Relaxed structures: Ca6ZnAl

Films of Ca6ZnAl with (100) faces were cut to different thicknesses. Each has the bulk's composition, and bare surfaces. Indices refer to the conventional cell of the ordered crystal (I4/mmm). On the tetragonal axes of the simpler crystal in which Al and Zn aren't told apart, (100) is of the type {110}. The in-plane lattice was held at the bulk's, and all atoms relaxed.

Ca6ZnAl (I4/mmm), relaxed in PBEsol:
{"group": "I4/mmm", "cell": {"a": 5.27, "c": 18.598}, "sites": [["Al", "2b", 0, 0, 0.5], ["Ca", "4e", 0, 0, 0.2517], ["Ca", "8g", 0, 0.5, 0.095], ["Zn", "2a", 0, 0, 0]]}

The (100) surface of Ca6ZnAl (I4/mmm), 5.3 Å film, relaxed in r2SCAN:
16
Lattice="19.0431 0 0 0 5.3332 0 0 0 15.6371" pbc="T T F"
Ca 1.841 0 6.493
Ca 7.669 0 6.464
Ca 11.374 0 6.464
Ca 17.202 0 6.493
Ca 4.733 2.667 6.492
Ca 14.31 2.667 6.492
Al 0 2.667 6.657
Zn 9.522 2.667 6.717
Zn 0 0 8.92
Al 9.522 0 8.98
Ca 4.789 0 9.145
Ca 14.255 0 9.145
Ca 7.68 2.667 9.144
Ca 11.363 2.667 9.144
Ca 1.852 2.667 9.173
Ca 17.191 2.667 9.173

The (100) surface of Ca6ZnAl (I4/mmm), 5.3 Å film, relaxed in PBEsol:
16
Lattice="18.5992 0 0 0 5.2703 0 0 0 15.6371" pbc="T T F"
Ca 1.828 0 6.501
Ca 7.466 0 6.46
Ca 11.133 0 6.46
Ca 16.771 0 6.501
Ca 4.612 2.635 6.512
Ca 13.987 2.635 6.512
Al 0 2.635 6.719
Zn 9.3 2.635 6.786
Zn 0 0 8.851
Al 9.3 0 8.918
Ca 4.688 0 9.125
Ca 13.912 0 9.125
Ca 7.471 2.635 9.136
Ca 11.128 2.635 9.136
Ca 1.834 2.635 9.177
Ca 16.765 2.635 9.177

The (100) surface of Ca6ZnAl (I4/mmm), 7.9 Å film, relaxed in r2SCAN:
24
Lattice="19.0431 0 0 0 5.3332 0 0 0 18.2742" pbc="T T F"
Ca 4.672 2.667 6.406
Ca 14.372 2.667 6.406
Ca 1.761 0 6.472
Ca 7.669 0 6.518
Ca 11.374 0 6.518
Ca 17.283 0 6.472
Al 0 2.667 6.48
Zn 9.522 2.667 6.772
Zn 0 0 9.137
Ca 4.728 0 9.137
Al 9.522 0 9.137
Ca 14.315 0 9.137
Ca 1.787 2.667 9.137
Ca 7.585 2.667 9.137
Ca 11.458 2.667 9.137
Ca 17.256 2.667 9.137
Zn 9.522 2.667 11.502
Ca 1.761 0 11.802
Ca 7.669 0 11.756
Ca 11.374 0 11.756
Ca 17.283 0 11.802
Al 0 2.667 11.794
Ca 4.672 2.667 11.868
Ca 14.372 2.667 11.868

The (100) surface of Ca6ZnAl (I4/mmm), 7.9 Å film, relaxed in PBEsol:
24
Lattice="18.5992 0 0 0 5.2703 0 0 0 18.2742" pbc="T T F"
Ca 4.551 2.635 6.434
Ca 14.048 2.635 6.434
Ca 1.741 0 6.502
Ca 7.477 0 6.541
Ca 11.122 0 6.541
Ca 16.858 0 6.502
Al 0 2.635 6.531
Zn 9.3 2.635 6.82
Zn 0 0 9.137
Ca 4.623 0 9.137
Al 9.3 0 9.137
Ca 13.976 0 9.137
Ca 1.775 2.635 9.137
Ca 7.376 2.635 9.137
Ca 11.223 2.635 9.137
Ca 16.824 2.635 9.137
Zn 9.3 2.635 11.454
Ca 7.477 0 11.733
Ca 11.122 0 11.733
Al 0 2.635 11.743
Ca 1.741 0 11.772
Ca 16.858 0 11.772
Ca 4.551 2.635 11.84
Ca 14.048 2.635 11.84

The (100) surface of Ca6ZnAl (I4/mmm), 10.5 Å film, relaxed in r2SCAN:
32
Lattice="19.0431 0 0 0 5.3332 0 0 0 20.9113" pbc="T T F"
Ca 7.684 0 6.424
Ca 11.359 0 6.424
Ca 4.703 2.667 6.416
Ca 14.34 2.667 6.416
Ca 1.787 0 6.476
Ca 17.256 0 6.476
Al 0 2.667 6.552
Zn 9.522 2.667 6.679
Zn 0 0 9.036
Al 9.522 0 8.953
Ca 4.783 0 9.086
Ca 14.26 0 9.086
Ca 7.701 2.667 9.142
Ca 11.342 2.667 9.142
Ca 1.781 2.667 9.171
Ca 17.262 2.667 9.171
Ca 7.741 0 11.74
Ca 11.303 0 11.74
Ca 1.82 0 11.769
Ca 17.223 0 11.769
Ca 4.738 2.667 11.825
Ca 14.305 2.667 11.825
Zn 9.522 2.667 11.875
Al 0 2.667 11.958
Zn 0 0 14.233
Al 9.522 0 14.359
Ca 7.734 2.667 14.435
Ca 11.309 2.667 14.435
Ca 4.818 0 14.495
Ca 14.225 0 14.495
Ca 1.837 2.667 14.487
Ca 17.206 2.667 14.487

The (100) surface of Ca6ZnAl (I4/mmm), 10.5 Å film, relaxed in PBEsol:
32
Lattice="18.5992 0 0 0 5.2703 0 0 0 20.9113" pbc="T T F"
Ca 1.764 0 6.521
Ca 7.494 0 6.465
Ca 11.105 0 6.465
Ca 16.835 0 6.521
Ca 4.583 2.635 6.461
Ca 14.016 2.635 6.461
Al 0 2.635 6.612
Zn 9.3 2.635 6.753
Al 9.3 0 8.982
Zn 0 0 9.059
Ca 4.68 0 9.1
Ca 13.919 0 9.1
Ca 1.765 2.635 9.186
Ca 7.496 2.635 9.162
Ca 11.103 2.635 9.162
Ca 16.834 2.635 9.186
Ca 1.804 0 11.749
Ca 7.535 0 11.726
Ca 11.064 0 11.726
Ca 16.796 0 11.749
Ca 4.62 2.635 11.811
Ca 13.98 2.635 11.811
Al 0 2.635 11.929
Zn 9.3 2.635 11.853
Zn 0 0 14.159
Al 9.3 0 14.299
Ca 1.806 2.635 14.446
Ca 7.536 2.635 14.391
Ca 11.064 2.635 14.391
Ca 16.794 2.635 14.446
Ca 4.716 0 14.45
Ca 13.883 0 14.45

The (100) surface of Ca6ZnAl (I4/mmm), 13.2 Å film, relaxed in r2SCAN:
40
Lattice="19.0431 0 0 0 5.3332 0 0 0 23.5483" pbc="T T F"
Ca 1.773 0 6.436
Ca 17.27 0 6.436
Ca 4.701 2.667 6.385
Ca 14.342 2.667 6.385
Ca 7.676 0 6.472
Ca 11.367 0 6.472
Al 0 2.667 6.463
Zn 9.522 2.667 6.731
Zn 0 0 9.072
Ca 4.754 0 9.068
Al 9.522 0 9.053
Ca 14.289 0 9.068
Ca 1.78 2.667 9.098
Ca 17.263 2.667 9.098
Ca 7.657 2.667 9.154
Ca 11.386 2.667 9.154
Ca 1.767 0 11.774
Ca 7.714 0 11.774
Ca 11.329 0 11.774
Ca 17.276 0 11.774
Al 0 2.667 11.774
Ca 4.691 2.667 11.774
Zn 9.522 2.667 11.774
Ca 14.352 2.667 11.774
Ca 7.657 2.667 14.395
Ca 11.386 2.667 14.395
Zn 0 0 14.476
Ca 4.754 0 14.48
Al 9.522 0 14.495
Ca 14.289 0 14.48
Ca 1.78 2.667 14.451
Ca 17.263 2.667 14.451
Zn 9.522 2.667 16.818
Ca 1.773 0 17.112
Ca 7.676 0 17.077
Ca 11.367 0 17.077
Ca 17.27 0 17.112
Al 0 2.667 17.085
Ca 4.701 2.667 17.163
Ca 14.342 2.667 17.163

The (100) surface of Ca6ZnAl (I4/mmm), 13.2 Å film, relaxed in PBEsol:
40
Lattice="18.5992 0 0 0 5.2703 0 0 0 23.5483" pbc="T T F"
Ca 1.752 0 6.497
Ca 7.489 0 6.521
Ca 11.11 0 6.521
Ca 16.847 0 6.497
Al 0 2.635 6.545
Ca 4.581 2.635 6.454
Ca 14.018 2.635 6.454
Zn 9.3 2.635 6.805
Zn 0 0 9.099
Ca 4.652 0 9.099
Al 9.3 0 9.084
Ca 13.947 0 9.099
Ca 1.763 2.635 9.132
Ca 16.836 2.635 9.132
Ca 7.459 2.635 9.184
Ca 11.141 2.635 9.184
Ca 1.746 0 11.774
Ca 7.518 0 11.774
Ca 11.082 0 11.774
Ca 16.854 0 11.774
Al 0 2.635 11.774
Ca 4.576 2.635 11.774
Zn 9.3 2.635 11.774
Ca 14.023 2.635 11.774
Zn 0 0 14.449
Ca 4.652 0 14.449
Ca 13.947 0 14.449
Ca 1.763 2.635 14.416
Ca 7.459 2.635 14.364
Ca 11.141 2.635 14.364
Ca 16.836 2.635 14.416
Al 9.3 0 14.464
Zn 9.3 2.635 16.743
Ca 7.489 0 17.027
Ca 11.11 0 17.027
Al 0 2.635 17.003
Ca 1.752 0 17.051
Ca 16.847 0 17.051
Ca 4.581 2.635 17.094
Ca 14.018 2.635 17.094
